Relaxed structures: LaVO4

In LaVO4, every O atom was replaced by S or Se. Each began in the structure of LaVO4, and the atoms and the lattice relaxed within its symmetry.

LaVO4 (I41/a), relaxed in r2SCAN (VASP):
{"group": "I4_1/a", "origin": 2, "cell": {"a": 5.203, "c": 11.931}, "sites": [["La", "4a", 0, 0.25, 0.125], ["O", "16f", 0.128, 0.4981, 0.7028], ["V", "4b", 0, 0.25, 0.625]]}

LaVO4 (I41/a), relaxed in optPBE-vdW (VASP):
{"group": "I4_1/a", "origin": 2, "cell": {"a": 5.24, "c": 12.039}, "sites": [["La", "4b", 0, 0.25, 0.625], ["O", "16f", 0.1282, 0.4989, 0.2026], ["V", "4a", 0, 0.25, 0.125]]}

LaVO4 (I41/a), relaxed in WC (GPAW):
{"group": "I4_1/a", "origin": 2, "cell": {"a": 5.17, "c": 11.86}, "sites": [["La", "4a", 0, 0.25, 0.125], ["O", "16f", 0.1288, 0.4988, 0.7032], ["V", "4b", 0, 0.25, 0.625]]}

LaVO4 (I41/a), relaxed in revPBE0 (VASP):
{"group": "I4_1/a", "origin": 2, "cell": {"a": 5.212, "c": 12.001}, "sites": [["La", "4b", 0, 0.25, 0.625], ["O", "16f", 0.1259, 0.4972, 0.2016], ["V", "4a", 0, 0.25, 0.125]]}

LaVO4 (I41/a), relaxed in AM05 (SIESTA):
{"group": "I4_1/a", "origin": 2, "cell": {"a": 5.178, "c": 11.92}, "sites": [["La", "4a", 0, 0.25, 0.125], ["O", "16f", 0.1282, 0.4992, 0.703], ["V", "4b", 0, 0.25, 0.625]]}

LaVS4 (I41/a), relaxed in PBEsol (Quantum ESPRESSO):
{"group": "I4_1/a", "origin": 2, "cell": {"a": 6.15, "c": 14.492}, "sites": [["La", "4b", 0, 0.25, 0.625], ["S", "16f", 0.1309, 0.0125, 0.7948], ["V", "4a", 0, 0.25, 0.125]]}

LaVS4 (I41/a), relaxed in optPBE-vdW (VASP):
{"group": "I4_1/a", "origin": 2, "cell": {"a": 6.275, "c": 14.722}, "sites": [["La", "4b", 0, 0.25, 0.625], ["S", "16f", 0.1329, 0.0102, 0.7959], ["V", "4a", 0, 0.25, 0.125]]}

LaVS4 (I41/a), relaxed in revPBE0 (VASP):
{"group": "I4_1/a", "origin": 2, "cell": {"a": 6.231, "c": 14.805}, "sites": [["La", "4a", 0, 0.25, 0.125], ["S", "16f", 0.1312, 0.0082, 0.297], ["V", "4b", 0, 0.25, 0.625]]}

LaVS4 (I41/a), relaxed in HSE06 (VASP):
{"group": "I4_1/a", "origin": 2, "cell": {"a": 6.203, "c": 14.687}, "sites": [["La", "4b", 0, 0.25, 0.625], ["S", "16f", 0.131, 0.0089, 0.7965], ["V", "4a", 0, 0.25, 0.125]]}

LaVS4 (I41/a), relaxed in AM05 (SIESTA):
{"group": "I4_1/a", "origin": 2, "cell": {"a": 6.155, "c": 14.668}, "sites": [["La", "4b", 0, 0.25, 0.625], ["S", "16f", 0.1306, 0.0122, 0.7947], ["V", "4a", 0, 0.25, 0.125]]}

LaVSe4 (I41/a), relaxed in PBEsol (Quantum ESPRESSO):
{"group": "I4_1/a", "origin": 2, "cell": {"a": 6.448, "c": 15.116}, "sites": [["La", "4a", 0, 0.25, 0.125], ["Se", "16f", 0.133, 0.0162, 0.2943], ["V", "4b", 0, 0.25, 0.625]]}

LaVSe4 (I41/a), relaxed in optPBE-vdW (VASP):
{"group": "I4_1/a", "origin": 2, "cell": {"a": 6.595, "c": 15.386}, "sites": [["La", "4a", 0, 0.25, 0.125], ["Se", "16f", 0.1351, 0.0138, 0.2953], ["V", "4b", 0, 0.25, 0.625]]}

LaVSe4 (I41/a), relaxed in WC (GPAW):
{"group": "I4_1/a", "origin": 2, "cell": {"a": 6.454, "c": 15.128}, "sites": [["La", "4a", 0, 0.25, 0.125], ["Se", "16f", 0.1334, 0.0162, 0.2941], ["V", "4b", 0, 0.25, 0.625]]}

LaVSe4 (I41/a), relaxed in revPBE0 (VASP):
{"group": "I4_1/a", "origin": 2, "cell": {"a": 6.533, "c": 15.47}, "sites": [["La", "4b", 0, 0.25, 0.625], ["Se", "16f", 0.1338, 0.0116, 0.7964], ["V", "4a", 0, 0.25, 0.125]]}

LaVSe4 (I41/a), relaxed in HSE06 (VASP):
{"group": "I4_1/a", "origin": 2, "cell": {"a": 6.501, "c": 15.339}, "sites": [["La", "4a", 0, 0.25, 0.125], ["Se", "16f", 0.1335, 0.0122, 0.2959], ["V", "4b", 0, 0.25, 0.625]]}

LaVSe4 (I41/a), relaxed in AM05 (SIESTA):
{"group": "I4_1/a", "origin": 2, "cell": {"a": 6.481, "c": 15.218}, "sites": [["La", "4a", 0, 0.25, 0.125], ["Se", "16f", 0.1348, 0.0147, 0.2942], ["V", "4b", 0, 0.25, 0.625]]}
